Computed properties of Nb2Si2CN (P4mm)

This crystal was built from Nb2W2CN (P4mm; itself made from NbCrN by substitution) by replacing W by Si.

Method
Structure relaxed by PBEsol in a DFT program. Relaxed separately: the machine-learned potential PET-MAD-S 1.6.

Computing times, on virtual CPUs of a shared Intel Xeon (Granite Rapids) server
Method | k-points | One run
PBEsol | 12×12×5 | 34 s on 1 CPU
r2SCAN | 12×12×5 | 25 s on 1 CPU
PET-MAD-S 1.6 | n/a | under 1 s on 1 CPU
One run is the wall time to compute the 6-atom cell from scratch, at fixed geometry with those k-points, plus any analysis of its bands, orbitals and charges, which differs between methods.

A machine-learned potential finds that this structure, once disturbed, distorts and gains at least 10 meV per atom. The formation energy's elemental references include diamond-cubic C. The plasma energy is the unscreened one, from the bands' slopes on the Fermi surface, which was sampled on a fine grid of its own, and not on the k-mesh. It is not the plasmon's energy, which is shifted by transitions between bands. Among metals that have been measured, Drude fits to optical data mostly come within 10% of such values for simple and noble metals. They are up to about 40% lower for transition metals and their compounds, and lower still for strongly correlated ones. The mean over directions is a root mean square. The product ρλ of resistivity and mean free path follows from the Fermi surface alone, which was sampled on a fine grid of its own, and not on the k-mesh. It assumes one mean free path λ for all electrons, and gives neither ρ nor λ by itself. The smaller it is, the less resistivity a thin film's or wire's surfaces add. As a guide to real films it is rough: among metals that have been measured, fits to resistivity against thickness match it for some, and are larger for most, at times tenfold. The mean over directions is a harmonic one.

Structure
The crystal is tetragonal, P4mm (No. 99), with a = 3.136 Å, c = 6.960 Å. Its sites are C 1a (0, 0, 0.132); N 1b (1/2, 1/2, 0.865); Nb 1b (1/2, 1/2, 0.189), 1a (0, 0, 0.813); Si 1a (0, 0, 0.416), 1b (1/2, 1/2, 0.585).

Properties
Method | Formation energy (eV/atom) | Volume per atom (Å³) | Drude plasma energy (mean over directions), in eV | Resistivity times mean free path, ρλ (mean over directions), in 10⁻¹⁶ Ω m²
PBEsol | −0.358 | 11.41 | 5.84 | 10.1
PET-MAD-S 1.6 | −0.279 | 11.59 | n/a | n/a

It has no band gap in PBEsol, and the states at the Fermi level are mainly Nb d.

Stability
At 0 K, PBEsol finds no imaginary vibration at the zone centre.